Crystal record: BeMg3S4 (Cm)

BeMg3S4 was modelled from BeCd3Te4 (Cm; itself made from CdTe by substitution) by replacing Cd by Mg, then replacing Te by S.

Method
Our DFT code relaxed the cell in r2SCAN, with our DFT code's soft PAW datasets, plane waves to 500 eV, Gaussian smearing of 0.02 eV. That geometry also served for the hybrid HSE06 (VASP). A copy was also relaxed with PBEsol (our DFT code) and the machine-learned potential SevenNet-l3i5.

Computing times, on virtual CPUs of a shared AMD EPYC server
Method | k-points | One run
r2SCAN (our DFT code) | 7×7×4 | 59 s on 1 CPU
PBEsol (our DFT code) | 7×7×4 | 39 s on 1 CPU
r2SCAN+D3(BJ)-ATM (our DFT code) | 7×7×4 | 45 s on 1 CPU
v2-sregTM (VASP) | 7×7×4 | not given
r2SCANh (VASP) | 4×4×2 | not given
HSE06 (VASP) | 4×4×2 | not given
HSE06+BSE (VASP) | 7×7×4 | not given
SevenNet-l3i5 | n/a | under 1 s on 1 CPU
One run is the wall time to compute the 8-atom cell from scratch, at fixed geometry with those k-points, plus any analysis of its bands, orbitals and charges, which differs between methods. The time of a method with +BSE in its name includes its semilocal bands and screening, but not the run whose gap it borrows.

The formation energy's elemental references include the S8 molecule.

Properties
Property | r2SCAN | HSE06 | PBEsol | SevenNet-l3i5
Band gap (eV) | 4.01 | 4.54 | 3.35 | n/a
Formation energy (eV/atom) | −1.500 | n/a | −1.287 | −1.280
Volume per atom (Å³) | 20.44 | n/a | 20.23 | 20.81
Mean static permittivity | 7.1 | n/a | 7.4 | n/a
Bulk modulus (GPa) | n/a | n/a | 64 | 63
Harmonic-mean hole mass (m_e) | 0.73 | n/a | 0.67 | n/a
Long-wavelength refractive index | 2.01 | n/a | 2.12 | n/a
Shear modulus (GPa) | n/a | n/a | 23 | 24
Debye temperature from elasticity (K) | n/a | n/a | 402 | 413

In r2SCAN the valence edge is mainly S p. Excitons were added by the Bethe-Salpeter equation (HSE06+BSE, in VASP), on r2SCAN bands moved rigidly to the gap of HSE06. In tests, such excitons' binding energies lay 10 to 90% above those of published calculations. The ions are held still. In a polar crystal their screening weakens the real binding, at times severalfold if it is well under 1 eV. The equation's k-mesh and limited bands can put its refractive index 5% off, or 10% near the absorption edge. HSE06's gap is often 1 to 3 eV too narrow in a wide-gap crystal, and about 1 eV in a thin film, which puts the excitons too low by as much, and an index up to 15% too high. In HSE06+BSE, the lowest direct exciton's binding energy is 0.50 eV, the lowest bright exciton's energy is 4.19 eV and the mean refractive index at 589 nm is 2.26. The binding energy counts from the smallest direct gap, and that exciton is bright.

Stability
At 0 K, r2SCAN finds no imaginary vibration at the zone centre.

Structure
The crystal is monoclinic (Cm). Its primitive cell in extended XYZ format, in Å:
8
Lattice="-1.9176 -6.4118 -0.007 1.9176 -6.4118 -0.007 0 1.0954 6.6498" pbc="T T T"
Be 0 0.001 0.03
Mg 0 -5.875 3.32
Mg 0 -2.443 5.068
Mg 0 -9.297 1.578
S 0 -8.267 3.743
S 0 -2.086 0.359
S 0 -11.732 1.868
S 0 -4.83 5.593

Mg has 4 S at 2.40 to 2.50 Å; Be has 4 S at 2.11 to 2.25 Å.